Crystal record: Bi2SO6 (Cmce)

This crystal was derived from Bi2TeO6 (Cmce) by replacing Te by S.

Method
VASP relaxed the cell in r2SCAN, with PBE PAW potentials (O, S, Bi_d), a 520 eV cutoff, Gaussian smearing of 0.02 eV. That geometry also served for the hybrid HSE06 (VASP). A copy was also relaxed with PBEsol (VASP) and the machine-learned potential MACE-MPA-0.

Computing times, on virtual CPUs of a shared Intel Xeon server
Method | k-points | One run
r2SCAN (VASP) | 4×4×4 | 3.6 min on 8 CPUs
PBEsol (VASP) | 4×4×4 | 3.3 min on 4 CPUs
TPSS (VASP) | 4×4×4 | 3.5 min on 8 CPUs
MN15-L (VASP) | 4×4×4 | 27 min on 8 CPUs
HSE06 (VASP) | 2×2×2 | 6.1 min on 16 CPUs
N12-SX (VASP) | 2×2×2 | 6.5 min on 16 CPUs
MACE-MPA-0 | n/a | under 1 s on 1 CPU
One run is the wall time to compute the 18-atom cell from scratch, at fixed geometry with those k-points, plus any analysis of its bands, orbitals and charges, which differs between methods.

A machine-learned potential finds that this structure, once disturbed, distorts and gains at least 406 meV per atom. Spin-orbit coupling is left out of the properties listed below, though the crystal holds Bi. The formation energy's elemental references include the S8 molecule. Optical values are for the mean permittivity over polarisations, from direct transitions, broadened by 0.1 eV or more, and lack excitons, local fields and phonons. They have a k-mesh of their own (6×6×6), which can leave them a few per cent off. For HSE06 they come from the transitions of r2SCAN, all moved by the difference between the direct gaps, which can jump by a few tenths of an eV where that gap changes its k-point or its bands. The onset of absorption is not the band gap. In tests on known crystals, it was typically 23% too low in PBEsol and 8% too low in r2SCAN, but 9% too high with the hybrid HSE06. In tests on transparent crystals, the index at 589 nm was typically 11% too high in PBEsol and 6% too high in r2SCAN, and 3 or 4% off with the hybrid HSE06. A review of the runs doubts the onset of strong absorption (10 per μm) from HSE06 (VASP) and N12-SX (VASP), as the result may have an error that comes from the set-up or the analysis.

Structure
The crystal is orthorhombic, Cmce (No. 64), with a = 5.276 Å, b = 15.197 Å, c = 5.310 Å. Its sites are O 8e (1/4, 0.2479, 1/4), 8e (1/4, 0.0304, 1/4), 8f (0, 0.4020, 0.440); S 4a (0, 0, 0); Bi 8f (0, 0.1635, 0.490). Bi has 4 O at 2.24 to 2.34 Å; S has 6 O at 1.52 to 1.93 Å.

Stability
At 0 K, MACE-MPA-0 finds it unstable, with imaginary vibration at the zone centre (down to 626i cm⁻¹).

Properties
Property | r2SCAN | HSE06 | PBEsol | MACE-MPA-0
Band gap (eV) | 1.45 | 2.26 | 1.09 | n/a
Formation energy (eV/atom) | −0.987 | n/a | −1.035 | −1.064
Volume per atom (Å³) | 11.83 | n/a | 11.73 | 12.32
Onset of strong absorption (10 per μm), in eV | 2.59 | 3.00 | 2.15 | n/a
Reflectance at 589 nm (%) | 24.2 | 19.7 | 25.2 | n/a
Refractive index at 589 nm | 2.89 | 2.60 | 2.94 | n/a

In r2SCAN the gap is indirect; the valence edge is mainly O p; the conduction edge is mainly O p and S s.